Crystal record: Eu3Sn2Se2Te3 (R3m)

Eu3Sn2Se2Te3 was derived from Pb3Sn2Se2Te3 (R3m; itself made from PbTe by substitution) by replacing Pb by Eu.

The geometry is from PBEsol (our DFT code, 420 eV cutoff) under symmetry constraints. Single-point runs followed with the hybrid HSE06 (our DFT code). Values from the machine-learned potential MACE-MPA-0 follow a separate relaxation.

Computing times, on virtual CPUs of a shared AMD EPYC server
Method | k-points | One run
PBEsol (our DFT code) | 8×8×8 | 4.4 min on 2 CPUs
HSE06 (our DFT code) | 4×4×4 | 2.3 min on 8 CPUs
HISS (our DFT code) | 4×4×4 | 2.6 min on 8 CPUs
MACE-MPA-0 | n/a | under 1 s on 1 CPU
One run is the wall time to compute the 10-atom cell from scratch, at fixed geometry with those k-points, plus any analysis of its bands, orbitals and charges, which differs between methods.

Spin-orbit coupling is left out of the properties listed below, though the crystal holds Te. PBEsol: Without U the 4f levels lie too near the Fermi level. HSE06: An open 4f shell can settle in one of several states, which need not be the lowest. Bulk Eu3Sn2Se2Te3 was computed with parallel spins. At its relaxed geometry under PBEsol, the lower of two antiparallel starts ends within 15 meV per magnetic atom, so the true order is left open.

data_Eu3Sn2Se2Te3
_symmetry_space_group_name_H-M 'R3m'
_symmetry_Int_Tables_number 160
_cell_length_a 4.381
_cell_length_b 4.381
_cell_length_c 54.158
_cell_angle_alpha 90
_cell_angle_beta 90
_cell_angle_gamma 120
loop_
_atom_site_label
_atom_site_fract_x
_atom_site_fract_y
_atom_site_fract_z
Se1 0 0 0.399
Se2 0 0 0.6007
Sn1 0 0 0.0974
Sn2 0 0 0.4995
Te1 0 0 0.0002
Te2 0 0 0.7982
Te3 0 0 0.2006
Eu1 0 0 0.7024
Eu2 0 0 0.9038
Eu3 0 0 0.2982

At 0 K, PBEsol finds no imaginary vibration at the zone centre.

Method | Band gap (eV) | Formation energy (eV/atom) | Spin moment per atom (μB) | Volume per atom (Å³)
PBEsol | 0.00 | −1.238 | 2.10 | 30.01
HSE06 | 0.66 | n/a | 2.10 | n/a
MACE-MPA-0 | n/a | −1.243 | n/a | 32.17

It has no band gap in PBEsol. MS0 in the program VASP has no result, as it failed a test of convergence.